Relaxed structures: SiO2

Films of SiO2 with (0001) faces were cut to different thicknesses. Each has the bulk's composition, and bare surfaces. The in-plane lattice was held at the bulk's, and all atoms relaxed.

The (0001) surface of SiO2 (P3221), 5.5 Å film, relaxed in PBE (VASP):
9
Lattice="5.0293 0 0 -2.5147 4.3555 0 0 0 18.1085" pbc="T T F"
O 0.426 1.721 6.725
Si -0.845 1.848 7.563
O 3.144 0.681 7.933
O -1.296 3.202 8.377
Si 2.173 0 9.054
O 1.218 1.154 9.732
O 0.629 3.674 10.175
Si 1.67 2.507 10.546
O 2.941 2.634 11.383

The (0001) surface of SiO2 (P3221), 7.4 Å film, relaxed in PBE (VASP):
12
Lattice="5.0293 0 0 -2.5147 4.3555 0 0 0 19.9478" pbc="T T F"
O 0.594 1.808 6.643
Si -0.629 1.978 7.54
O 3.359 0.835 7.985
O -1.044 3.323 8.373
Si 2.343 0.169 9.056
O 1.319 1.279 9.694
O 0.747 3.853 10.254
Si 1.197 2.411 10.892
O 2.673 2.566 11.575
O 0.111 1.864 11.963
Si 3.631 1.534 12.408
O 3.166 0.39 13.305

The (0001) surface of SiO2 (P3221), 9.2 Å film, relaxed in PBE (VASP):
15
Lattice="5.0293 0 0 -2.5147 4.3555 0 0 0 21.7871" pbc="T T F"
O 0.648 1.643 6.679
Si -0.593 1.818 7.552
O 3.4 0.671 7.996
O -1.019 3.173 8.361
Si -0.126 4.348 9.064
O 1.383 1.092 9.741
O 0.771 3.654 10.251
Si 1.303 2.258 10.894
O 2.779 2.495 11.536
O 0.255 1.743 12.046
Si 3.829 2.065 12.723
O 3.257 0.704 13.426
O -1.119 3.281 13.791
Si 1.871 0.395 14.236
O 1.099 1.382 15.108
